Relaxed structures: InAlTe3

In InAlTe3, one Al atom in 7 was replaced by Co, Hg or Pb. All runs used one cell of 35 atoms, in which the atoms and the lattice relaxed.

InAlTe3 (R3m), relaxed in r2SCAN+rVV10:
{"group": "R3m", "cell": {"a": 4.129, "c": 29.527}, "sites": [["Al", "3a", 0, 0, 0.3989], ["In", "3a", 0, 0, 0.6019], ["Te", "3a", 0, 0, 0.0049], ["Te", "3a", 0, 0, 0.2166], ["Te", "3a", 0, 0, 0.7776]]}

Co substituting for Al in InAlTe3 (R3m), 1 in 7, relaxed in r2SCAN+rVV10:
{"group": "R3", "cell": {"a": 10.986, "c": 30.522}, "sites": [["Al", "9b", 0.0446, 0.2363, 0.2043], ["Al", "9b", 0.1302, 0.6942, 0.551], ["Co", "3a", 0, 0, 0.5286], ["In", "3a", 0, 0, 0.752], ["In", "9b", 0.0488, 0.2263, 0.4099], ["In", "9b", 0.1435, 0.7223, 0.7436], ["Te", "3a", 0, 0, 0.1501], ["Te", "3a", 0, 0, 0.3558], ["Te", "3a", 0, 0, 0.924], ["Te", "9b", 0.054, 0.2413, 0.0305], ["Te", "9b", 0.0578, 0.2297, 0.5764], ["Te", "9b", 0.084, 0.5226, 0.4817], ["Te", "9b", 0.1504, 0.7088, 0.9212], ["Te", "9b", 0.1551, 0.7227, 0.3633], ["Te", "9b", 0.1975, 0.7525, 0.148]]}

Co substituting for Al in InAlTe3 (R3m), 1 in 7, relaxed in rVV10:
{"group": "R3", "cell": {"a": 11.209, "c": 30.188}, "sites": [["Al", "9b", 0.0478, 0.2347, 0.2068], ["Al", "9b", 0.1304, 0.6947, 0.5518], ["Co", "3a", 0, 0, 0.5315], ["In", "3a", 0, 0, 0.7497], ["In", "9b", 0.0516, 0.2294, 0.4099], ["In", "9b", 0.1431, 0.7241, 0.7394], ["Te", "3a", 0, 0, 0.1514], ["Te", "3a", 0, 0, 0.3552], ["Te", "3a", 0, 0, 0.9254], ["Te", "9b", 0.0554, 0.2449, 0.0269], ["Te", "9b", 0.0592, 0.2312, 0.5798], ["Te", "9b", 0.0834, 0.5228, 0.4811], ["Te", "9b", 0.1503, 0.7118, 0.9246], ["Te", "9b", 0.1571, 0.7247, 0.3584], ["Te", "9b", 0.1963, 0.7501, 0.1502]]}

Hg substituting for Al in InAlTe3 (R3m), 1 in 7, relaxed in r2SCAN+rVV10:
{"group": "R3", "cell": {"a": 11.099, "c": 29.956}, "sites": [["Al", "9b", 0.0582, 0.2307, 0.6367], ["Al", "9b", 0.1353, 0.7263, 0.9694], ["Hg", "3a", 0, 0, 0.0056], ["In", "3a", 0, 0, 0.1738], ["In", "9b", 0.0563, 0.2604, 0.8309], ["In", "9b", 0.1364, 0.7138, 0.1764], ["Te", "3a", 0, 0, 0.3345], ["Te", "3a", 0, 0, 0.5802], ["Te", "3a", 0, 0, 0.7975], ["Te", "9b", 0.0091, 0.2273, 0.2358], ["Te", "9b", 0.0438, 0.2634, 0.0181], ["Te", "9b", 0.0447, 0.2237, 0.4565], ["Te", "9b", 0.1189, 0.7223, 0.5785], ["Te", "9b", 0.136, 0.6994, 0.7844], ["Te", "9b", 0.1473, 0.725, 0.3494]]}

Hg substituting for Al in InAlTe3 (R3m), 1 in 7, relaxed in rVV10:
{"group": "R3", "cell": {"a": 11.333, "c": 29.818}, "sites": [["Al", "9b", 0.0597, 0.8033, 0.6962], ["Al", "9b", 0.1639, 0.4376, 0.0276], ["Hg", "3a", 0, 0, 0.9999], ["In", "3a", 0, 0, 0.8273], ["In", "9b", 0.0456, 0.8005, 0.4921], ["In", "9b", 0.1292, 0.4072, 0.8367], ["Te", "3a", 0, 0, 0.2053], ["Te", "3a", 0, 0, 0.4177], ["Te", "3a", 0, 0, 0.663], ["Te", "9b", 0.035, 0.8038, 0.8852], ["Te", "9b", 0.0562, 0.7855, 0.0871], ["Te", "9b", 0.0597, 0.8135, 0.314], ["Te", "9b", 0.1147, 0.4047, 0.6469], ["Te", "9b", 0.1153, 0.4408, 0.4302], ["Te", "9b", 0.1537, 0.4436, 0.2128]]}

Pb substituting for Al in InAlTe3 (R3m), 1 in 7, relaxed in r2SCAN+rVV10:
{"group": "R3", "cell": {"a": 11.113, "c": 29.918}, "sites": [["Al", "9b", 0.0622, 0.8047, 0.6944], ["Al", "9b", 0.1573, 0.4354, 0.0283], ["In", "3a", 0, 0, 0.824], ["In", "9b", 0.0524, 0.81, 0.4917], ["In", "9b", 0.1295, 0.4044, 0.8337], ["Pb", "3a", 0, 0, 0.0344], ["Te", "3a", 0, 0, 0.1989], ["Te", "3a", 0, 0, 0.4185], ["Te", "3a", 0, 0, 0.6626], ["Te", "9b", 0.033, 0.8051, 0.8809], ["Te", "9b", 0.0522, 0.6105, 0.7549], ["Te", "9b", 0.0576, 0.814, 0.3159], ["Te", "9b", 0.1138, 0.4366, 0.4287], ["Te", "9b", 0.1247, 0.4178, 0.6478], ["Te", "9b", 0.153, 0.4378, 0.2109]]}

Pb substituting for Al in InAlTe3 (R3m), 1 in 7, relaxed in rVV10:
{"group": "R3", "cell": {"a": 11.347, "c": 29.816}, "sites": [["Al", "9b", 0.0564, 0.2292, 0.6407], ["Al", "9b", 0.1383, 0.7284, 0.9734], ["In", "3a", 0, 0, 0.1751], ["In", "9b", 0.0577, 0.2608, 0.8318], ["In", "9b", 0.1413, 0.7197, 0.1725], ["Pb", "3a", 0, 0, 0.9655], ["Te", "3a", 0, 0, 0.3391], ["Te", "3a", 0, 0, 0.5843], ["Te", "3a", 0, 0, 0.7978], ["Te", "9b", 0.0105, 0.2298, 0.2382], ["Te", "9b", 0.0405, 0.2496, 0.0205], ["Te", "9b", 0.0489, 0.229, 0.4531], ["Te", "9b", 0.1069, 0.7228, 0.5791], ["Te", "9b", 0.1406, 0.7024, 0.7825], ["Te", "9b", 0.1462, 0.7251, 0.3542]]}
